Crystal record: ScAl2Si2 (P-3m1)

The starting structure is a calculated one from the Alexandria database (agm002133692).

How was it computed?
Structure relaxed by r2SCAN in our DFT code. Relaxed separately: PBEsol (our DFT code) and the machine-learned potential PET-OMAD-S.

Computing times, on virtual CPUs of a shared AMD EPYC server
Method | k-points | One run
r2SCAN (our DFT code) | 10×10×6 | 24 s on 1 CPU
r2SCAN (VASP) | 10×10×6 | not given
PBEsol (our DFT code) | 10×10×6 | 12 s on 1 CPU
r2SCAN+rVV10 (VASP) | 10×10×6 | not given
SCAN+rVV10 (VASP) | 10×10×6 | not given
HSE06 (our DFT code) | 10×10×6 | 38 s on 4 CPUs
PET-OMAD-S | n/a | under 1 s on 1 CPU
One run is the wall time to compute the 5-atom cell from scratch, at fixed geometry with those k-points, plus any analysis of its bands, orbitals and charges, which differs between methods.

The density of states is a broadened average over interpolated bands, and can be 20% or more from the value at the Fermi level itself.

What does the calculation predict?
Property | r2SCAN | PBEsol | PET-OMAD-S
Formation energy (eV/atom) | −0.331 | −0.325 | −0.324
Volume per atom (Å³) | 18.45 | 18.11 | 18.08
Bulk modulus (GPa) | n/a | 86 | 84
Density of states at E_F (states/eV per atom) | 0.35 | 0.36 | n/a
Highest phonon at Γ (cm⁻¹) | n/a | 390 | 396

It has no band gap in r2SCAN. It has none in HSE06 either.

What is known of its stability?
At 0 K, PBEsol finds no imaginary vibration at the zone centre.

Where are the atoms?
Trigonal, P-3m1 (No. 164), with a = 4.119 Å, c = 6.277 Å
Al 2d (1/3, 2/3, 0.351)
Si 2d (2/3, 1/3, 0.246)
Sc 1a (0, 0, 0)